Relaxed structures: Ti3C2Si

The amount of Li in Ti3C2Si was varied, by putting it in place of one Ti atom (6-fold site) in cells of 36 and 12 atoms. In each cell the atoms and the lattice relaxed.

Ti3C2Si (P63/mmc), relaxed in AM05 (VASP):
{"group": "P6_3/mmc", "cell": {"a": 3.039, "c": 17.587}, "sites": [["C", "4f", "1/3", "2/3", 0.5721], ["Si", "2b", 0, 0, 0.25], ["Ti", "2a", 0, 0, 0], ["Ti", "4f", "1/3", "2/3", 0.1349]]}

Li substituting for Ti (6-fold site) in Ti3C2Si (P63/mmc), 5.56% Li, relaxed in r2SCAN (our DFT code):
{"group": "P-31m", "cell": {"a": 5.328, "c": 17.695}, "sites": [["C", "6k", 0, 0.3333, 0.5724], ["C", "6k", 0, 0.3461, 0.9247], ["Li", "1a", 0, 0, 0], ["Si", "2e", 0, 0, 0.2513], ["Si", "4h", "1/3", "2/3", 0.2502], ["Ti", "1b", 0, 0, 0.5], ["Ti", "2c", "1/3", "2/3", 0], ["Ti", "2d", "1/3", "2/3", 0.5], ["Ti", "6k", 0, 0.3263, 0.1337], ["Ti", "6k", 0, 0.3335, 0.3653]]}

Li substituting for Ti (6-fold site) in Ti3C2Si (P63/mmc), 5.56% Li, relaxed in PBEsol (our DFT code):
{"group": "P-31m", "cell": {"a": 5.284, "c": 17.581}, "sites": [["C", "6k", 0, 0.3333, 0.5721], ["C", "6k", 0, 0.3451, 0.9252], ["Li", "1a", 0, 0, 0], ["Si", "2e", 0, 0, 0.2511], ["Si", "4h", "1/3", "2/3", 0.2501], ["Ti", "1b", 0, 0, 0.5], ["Ti", "2c", "1/3", "2/3", 0], ["Ti", "2d", "1/3", "2/3", 0.5], ["Ti", "6k", 0, 0.3264, 0.1337], ["Ti", "6k", 0, 0.3335, 0.3654]]}

Li substituting for Ti (6-fold site) in Ti3C2Si (P63/mmc), 5.56% Li, relaxed in HSE06 (our DFT code):
{"group": "P-31m", "cell": {"a": 5.297, "c": 17.623}, "sites": [["C", "6k", 0, 0.3333, 0.5723], ["C", "6k", 0, 0.3461, 0.9248], ["Li", "1a", 0, 0, 0], ["Si", "2e", 0, 0, 0.2514], ["Si", "4h", "1/3", "2/3", 0.2503], ["Ti", "1b", 0, 0, 0.5], ["Ti", "2c", "1/3", "2/3", 0], ["Ti", "2d", "1/3", "2/3", 0.5], ["Ti", "6k", 0, 0.3264, 0.1336], ["Ti", "6k", 0, 0.3335, 0.3656]]}

Li substituting for Ti (6-fold site) in Ti3C2Si (P63/mmc), 16.7% Li, relaxed in r2SCAN (our DFT code) (doubtful):
12
Lattice="3.1014 0 0 -1.5507 2.6859 0 0 0 17.7813" pbc="T T T"
Li 0 0 0
C 1.551 0.895 1.467
Ti 0 1.791 2.317
Si 0 0 4.477
Ti 0 1.791 6.511
C 1.551 0.895 7.614
Ti 0 0 8.891
C 0 1.791 10.167
Ti 1.551 0.895 11.27
Si 0 0 13.304
Ti 1.551 0.895 15.464
C 0 1.791 16.314

Li substituting for Ti (6-fold site) in Ti3C2Si (P63/mmc), 16.7% Li, relaxed in PBEsol (our DFT code):
12
Lattice="3.0734 0 0 -1.5367 2.6616 0 0 0 17.5982" pbc="T T T"
Li 0 0 0
C 1.537 0.887 1.426
Ti 0 1.774 2.299
Si 0 0 4.415
Ti 0 1.774 6.437
C 1.537 0.887 7.535
Ti 0 0 8.799
C 0 1.774 10.063
Ti 1.537 0.887 11.161
Si 0 0 13.183
Ti 1.537 0.887 15.299
C 0 1.774 16.172

Li substituting for Ti (6-fold site) in Ti3C2Si (P63/mmc), 16.7% Li, relaxed in AM05 (VASP):
12
Lattice="3.0688 0 0 -1.5344 2.6577 0 0 0 17.6415" pbc="T T T"
Li 0 0 0
C 1.534 0.886 1.443
Ti 0 1.772 2.328
Si 0 0 4.436
Ti 0 1.772 6.456
C 1.534 0.886 7.558
Ti 0 0 8.821
C 0 1.772 10.084
Ti 1.534 0.886 11.185
Si 0 0 13.205
Ti 1.534 0.886 15.313
C 0 1.772 16.198

Li substituting for Ti (6-fold site) in Ti3C2Si (P63/mmc), 16.7% Li, relaxed in HSE06 (our DFT code):
12
Lattice="3.0865 0 0 -1.5432 2.673 0 0 0 17.7354" pbc="T T T"
Li 0 0 0
C 1.543 0.891 1.464
Ti 0 1.782 2.296
Si 0 0 4.469
Ti 0 1.782 6.505
C 1.543 0.891 7.598
Ti 0 0 8.868
C 0 1.782 10.137
Ti 1.543 0.891 11.231
Si 0 0 13.266
Ti 1.543 0.891 15.439
C 0 1.782 16.271
